Relaxed structures: TaW3S7Te

In TaW3S7Te, every W atom was replaced by Nb or Mo. Each began in the structure of TaW3S7Te, and the atoms and the lattice relaxed within its symmetry.

TaW3S7Te (Cm), relaxed in PBE+D3(BJ) (VASP):
{"group": "Cm", "cell": {"a": 25.262, "b": 3.236, "c": 5.589, "beta": 102.7}, "sites": [["S", "2a", 0.0678, 0, 0.7351], ["S", "2a", 0.1916, 0.5, 0.3571], ["S", "2a", 0.1939, 0, 0.8626], ["S", "2a", 0.3085, 0.5, 0.1457], ["S", "2a", 0.3092, 0, 0.6377], ["S", "2a", 0.4354, 0, 0.7626], ["S", "2a", 0.436, 0.5, 0.2734], ["Ta", "2a", 0.3722, 0, 0.0403], ["Te", "2a", 0.0515, 0.5, 0.2188], ["W", "2a", 0.1307, 0.5, 0.9588], ["W", "2a", 0.131, 0, 0.4705], ["W", "2a", 0.3722, 0.5, 0.5375]]}

TaW3S7Te (Cm), relaxed in vdW-DF-cx (SIESTA):
{"group": "Cm", "cell": {"a": 25.607, "b": 3.248, "c": 5.607, "beta": 102.57}, "sites": [["S", "2a", 0.0654, 0, 0.7287], ["S", "2a", 0.066, 0.5, 0.2387], ["S", "2a", 0.1909, 0.5, 0.3621], ["S", "2a", 0.1916, 0, 0.8554], ["S", "2a", 0.3058, 0.5, 0.137], ["S", "2a", 0.3082, 0, 0.6421], ["S", "2a", 0.4307, 0.5, 0.2632], ["Ta", "2a", 0.1285, 0.5, 0.9603], ["Te", "2a", 0.4475, 0, 0.78], ["W", "2a", 0.1286, 0, 0.4638], ["W", "2a", 0.3683, 0.5, 0.5283], ["W", "2a", 0.3686, 0, 0.0404]]}

TaNb3S7Te (Cm), relaxed in PBE+D3(BJ) (VASP):
{"group": "Cm", "cell": {"a": 25.386, "b": 3.285, "c": 5.805, "beta": 102.75}, "sites": [["Nb", "2a", 0.1317, 0.5, 0.9561], ["Nb", "2a", 0.1338, 0, 0.4824], ["Nb", "2a", 0.3716, 0.5, 0.5415], ["S", "2a", 0.0682, 0, 0.7374], ["S", "2a", 0.1922, 0.5, 0.3565], ["S", "2a", 0.1962, 0, 0.8647], ["S", "2a", 0.308, 0, 0.642], ["S", "2a", 0.309, 0.5, 0.1445], ["S", "2a", 0.4334, 0.5, 0.2643], ["S", "2a", 0.4353, 0, 0.766], ["Ta", "2a", 0.371, 0, 0.0285], ["Te", "2a", 0.0496, 0.5, 0.216]]}

TaNb3S7Te (Cm), relaxed in vdW-DF-cx (SIESTA):
{"group": "Cm", "cell": {"a": 25.831, "b": 3.298, "c": 5.828, "beta": 102.76}, "sites": [["Nb", "2a", 0.1323, 0.5, 0.9579], ["Nb", "2a", 0.1343, 0, 0.4867], ["Nb", "2a", 0.371, 0.5, 0.5391], ["S", "2a", 0.0695, 0, 0.7404], ["S", "2a", 0.1918, 0.5, 0.3588], ["S", "2a", 0.1962, 0, 0.8675], ["S", "2a", 0.3081, 0, 0.6401], ["S", "2a", 0.3094, 0.5, 0.1412], ["S", "2a", 0.4319, 0.5, 0.2607], ["S", "2a", 0.4339, 0, 0.7637], ["Ta", "2a", 0.3706, 0, 0.0251], ["Te", "2a", 0.0509, 0.5, 0.2187]]}

TaMo3S7Te (Cm), relaxed in PBE+D3(BJ) (VASP):
{"group": "Cm", "cell": {"a": 25.129, "b": 3.234, "c": 5.588, "beta": 102.8}, "sites": [["Mo", "2a", 0.1278, 0, 0.4613], ["Mo", "2a", 0.3688, 0.5, 0.5294], ["Mo", "2a", 0.3693, 0, 0.0419], ["S", "2a", 0.0638, 0, 0.726], ["S", "2a", 0.0644, 0.5, 0.2362], ["S", "2a", 0.191, 0.5, 0.3622], ["S", "2a", 0.1917, 0, 0.8543], ["S", "2a", 0.3061, 0.5, 0.1378], ["S", "2a", 0.3086, 0, 0.6433], ["S", "2a", 0.4322, 0.5, 0.2657], ["Ta", "2a", 0.1279, 0.5, 0.9601], ["Te", "2a", 0.4484, 0, 0.7818]]}

TaMo3S7Te (Cm), relaxed in vdW-DF-cx (SIESTA):
{"group": "Cm", "cell": {"a": 25.551, "b": 3.247, "c": 5.607, "beta": 102.66}, "sites": [["Mo", "2a", 0.1314, 0.5, 0.9596], ["Mo", "2a", 0.1318, 0, 0.4721], ["Mo", "2a", 0.3714, 0.5, 0.5371], ["S", "2a", 0.0694, 0, 0.7367], ["S", "2a", 0.1915, 0.5, 0.3582], ["S", "2a", 0.194, 0, 0.8629], ["S", "2a", 0.3085, 0.5, 0.144], ["S", "2a", 0.3091, 0, 0.6377], ["S", "2a", 0.4341, 0, 0.762], ["S", "2a", 0.4346, 0.5, 0.2711], ["Ta", "2a", 0.3715, 0, 0.0385], ["Te", "2a", 0.0527, 0.5, 0.2201]]}
